BiSb3SeTe5 (Imm2)

The starting structure is that of Sb2Te3 (Immm), with 1/4 of the Sb replaced by Bi and 1/6 of the Te replaced by Se in one ordered arrangement.

The geometry is from PBEsol (VASP, 450 eV cutoff) under symmetry constraints. Values from the machine-learned potential PET-OMAD-S follow a separate relaxation.

Computing times, on virtual CPUs of a shared server
Method | k-points | One run
PBEsol (VASP) | 7×7×7 | 3.5 min on 8 CPUs
LAK (VASP) | 7×7×7 | 5 min on 6 CPUs
PET-OMAD-S | n/a | under 1 s on 1 CPU
One run is the wall time to compute the 10-atom cell from scratch, at fixed geometry with those k-points, plus any analysis of its bands, orbitals and charges, which differs between methods.

A machine-learned potential finds that this structure, once disturbed, distorts and gains at least 6 meV per atom. The density of states is a broadened average over interpolated bands, and can be 20% or more from the value at the Fermi level itself.

Orthorhombic, Imm2 (No. 44), with a = 4.368 Å, b = 6.247 Å, c = 22.124 Å
Se 2b (1/2, 0, 0.0004)
Sb 2b (0, 1/2, 0.1018), 2b (0, 1/2, 0.3067), 2b (1/2, 0, 0.1909)
Te 2a (0, 0, 0.9008), 2a (0, 0, 0.0979), 2a (0, 0, 0.2992), 2a (0, 0, 0.6988), 2a (0, 0, 0.5031)
Bi 2b (1/2, 0, 0.4003)

At 0 K, PET-OMAD-S finds a vibration that is very soft or unstable.

Property | Method and value
Formation energy (eV/atom) | PBEsol gives −0.024, PET-OMAD-S gives −0.053
Volume per atom (Å³) | PBEsol gives 30.18, PET-OMAD-S gives 30.13
Bulk modulus (GPa) | PET-OMAD-S gives 47
Density of states at E_F (states/eV per atom) | PBEsol gives 0.59

It has no band gap in PBEsol.